Relaxed structures: Pd

Films of Pd with (10-10) faces were cut to different thicknesses. Each has the bulk's composition, and bare surfaces. The in-plane lattice was held at the bulk's, and all atoms relaxed.

The (10-10) surface of Pd (P63/mmc), 4.7 Å film, relaxed in PBEsol (GPAW):
8
Lattice="2.7338 0 0 0 9.0221 0 0 0 16.9501" pbc="T T F"
Pd 1.367 0 7.313
Pd 0 2.256 7.305
Pd 1.367 4.511 7.313
Pd 0 6.767 7.321
Pd 0 0 9.637
Pd 1.367 2.256 9.629
Pd 0 4.511 9.637
Pd 1.367 6.767 9.645
